Relaxed structures: Hf2Sn2S7Te

In Hf2Sn2S7Te, one Hf atom in 4 was replaced by Sc, Zr or Sb. All runs used one cell of 24 atoms, in which the atoms and the lattice relaxed.

Sc substituting for Hf in Hf2Sn2S7Te (Cm), 1 in 4, relaxed in r2SCAN (VASP):
24
Lattice="0.0191 -7.3767 0.0016 -6.4696 3.7048 -0.1521 1.8771 -3.6904 -12.3785" pbc="T T T"
S -3.415 -5.434 -11.717
Te 0.034 -3.693 -11.652
S -3.419 -1.932 -11.714
S -0.424 -7.378 -11.545
Sn -4.695 -3.681 -10.366
Hf -1.516 -5.626 -9.975
Hf -1.519 -1.757 -9.973
S 0.713 -9.144 -8.653
S 0.7 -5.614 -8.653
S -2.511 -3.691 -8.747
S -2.51 -7.38 -8.642
Sn 0.229 -7.369 -6.856
Te -3.913 -3.654 -5.509
S -1.047 -1.693 -5.481
S -0.966 -5.59 -5.442
S -4.438 -0.017 -5.418
Sn -2.276 0.026 -4.033
Sc -5.542 1.8 -3.883
Hf -5.555 -1.749 -3.829
S -0.117 -7.358 -2.476
S -3.311 -5.586 -2.513
S -3.347 -1.811 -2.53
S 0.031 -3.714 -2.206
Sn -4.189 0.007 -0.914

Sc substituting for Hf in Hf2Sn2S7Te (Cm), 1 in 4, relaxed in PBEsol (VASP):
24
Lattice="0.0123 -7.2232 -0.0025 -6.4089 3.6219 -0.129 1.8941 -3.6187 -12.2381" pbc="T T T"
S -3.324 -5.367 -11.582
S -3.323 -1.856 -11.581
S -0.438 -7.226 -11.45
Te 0.145 -3.618 -11.46
Sn -4.638 -3.608 -10.273
Hf -1.473 -5.495 -9.824
Hf -1.473 -1.738 -9.82
S 0.766 -9.021 -8.586
S 0.754 -5.439 -8.581
S -2.495 -3.616 -8.58
S -2.389 -7.228 -8.411
Sn 0.231 -7.228 -6.814
S -0.967 -5.44 -5.409
Te -3.845 -3.591 -5.389
S -1.04 -1.716 -5.437
S -4.452 -0.023 -5.388
Sn -2.28 0.019 -4.03
Hf -5.539 -1.73 -3.76
Sc -5.524 1.753 -3.813
S -3.284 -5.42 -2.514
S -3.312 -1.826 -2.518
S -0.162 -7.219 -2.412
S 0.017 -3.633 -2.142
Sn -4.094 0.005 -0.902

Zr substituting for Hf in Hf2Sn2S7Te (Cm), 1 in 4, relaxed in r2SCAN (VASP):
24
Lattice="0.0108 -7.5024 0.01 -6.4428 3.7609 -0.124 1.9263 -3.7371 -12.2881" pbc="T T T"
S -3.305 -5.492 -11.602
S -3.314 -1.974 -11.609
Te 0.189 -3.732 -11.5
S -0.35 -7.484 -11.439
Sn -4.567 -3.731 -10.221
Hf -1.369 -5.683 -9.912
Hf -1.378 -1.777 -9.922
S -2.384 -3.73 -8.678
S 0.835 -9.285 -8.56
S 0.838 -5.688 -8.562
S -2.238 -7.481 -8.448
Sn 0.121 -7.483 -6.886
S -1.069 -5.729 -5.401
Te -4.007 -3.75 -5.406
S -1.106 -1.737 -5.44
S -4.582 -0.006 -5.379
Sn -2.363 0.017 -4.051
Hf -5.566 -1.797 -3.832
Zr -5.624 1.814 -3.816
S -0.169 -7.475 -2.463
S -3.35 -5.699 -2.48
S -3.355 -1.793 -2.497
S 0.023 -3.787 -2.2
Sn -4.052 0.003 -0.808

Zr substituting for Hf in Hf2Sn2S7Te (Cm), 1 in 4, relaxed in PBEsol (VASP):
24
Lattice="0.0104 -7.3665 0.0119 -6.3741 3.6926 -0.1401 1.8749 -3.6663 -12.1935" pbc="T T T"
S -3.282 -1.897 -11.555
S -3.269 -5.425 -11.549
S -0.432 -7.346 -11.39
Te 0.229 -3.661 -11.356
Sn -4.575 -3.661 -10.227
Hf -1.402 -5.574 -9.805
Hf -1.414 -1.743 -9.816
S -2.439 -3.659 -8.585
S 0.814 -9.161 -8.527
S 0.819 -5.536 -8.53
S -2.244 -7.342 -8.328
Sn 0.182 -7.345 -6.835
S -1.052 -5.589 -5.386
S -1.079 -1.745 -5.429
S -4.617 -0.008 -5.388
Te -3.91 -3.685 -5.307
Sn -2.387 0.011 -4.104
Hf -5.547 -1.766 -3.783
Zr -5.6 1.786 -3.77
S -3.315 -5.549 -2.512
S -3.318 -1.806 -2.522
S -0.241 -7.341 -2.414
S 0.02 -3.714 -2.117
Sn -3.933 0.008 -0.821

Sb substituting for Hf in Hf2Sn2S7Te (Cm), 1 in 4, relaxed in r2SCAN (VASP):
24
Lattice="0.0114 -7.531 0.0037 -6.4433 3.7755 -0.0816 2.0025 -3.7622 -12.2985" pbc="T T T"
S -3.318 -5.534 -11.586
S -3.292 -1.972 -11.588
Te 0.181 -3.76 -11.515
S -0.336 -7.52 -11.432
Sn -4.553 -3.738 -10.178
Hf -1.364 -5.71 -9.936
Hf -1.357 -1.806 -9.926
S -2.366 -3.755 -8.673
S 0.831 -9.333 -8.561
S 0.815 -5.694 -8.564
S -2.231 -7.522 -8.426
Sn 0.005 -7.508 -6.952
Te -3.995 -3.634 -5.514
S -1.052 -1.799 -5.394
S -1.056 -5.774 -5.331
S -4.399 -0.084 -5.325
Sn -2.192 -0.076 -3.89
Sb -5.313 1.886 -3.929
Hf -5.54 -1.786 -3.784
S 0.006 -7.544 -2.415
S -3.194 -5.752 -2.397
S -3.341 -1.846 -2.414
S 0.073 -3.697 -2.294
Sn -4.161 -0.016 -0.79

Sb substituting for Hf in Hf2Sn2S7Te (Cm), 1 in 4, relaxed in PBEsol (VASP):
24
Lattice="0.0127 -7.4323 0.0085 -6.3755 3.7273 -0.0942 1.961 -3.7053 -12.1799" pbc="T T T"
S -3.328 -5.481 -11.515
S -3.285 -1.909 -11.515
S -0.436 -7.419 -11.367
Te 0.21 -3.709 -11.341
Sn -4.58 -3.674 -10.156
Hf -1.426 -5.636 -9.829
Hf -1.405 -1.778 -9.807
S -2.428 -3.699 -8.578
S 0.806 -9.233 -8.505
S 0.773 -5.573 -8.515
S -2.239 -7.416 -8.298
Sn 0.061 -7.395 -6.877
Te -3.872 -3.525 -5.449
S -1.014 -1.81 -5.363
S -1.05 -5.673 -5.286
S -4.354 -0.104 -5.307
Sn -2.163 -0.099 -3.865
Sb -5.223 1.876 -3.908
Hf -5.516 -1.752 -3.735
S -3.099 -5.652 -2.371
S -3.307 -1.873 -2.396
S 0.005 -7.456 -2.349
S 0.076 -3.619 -2.25
Sn -4.066 -0.019 -0.785
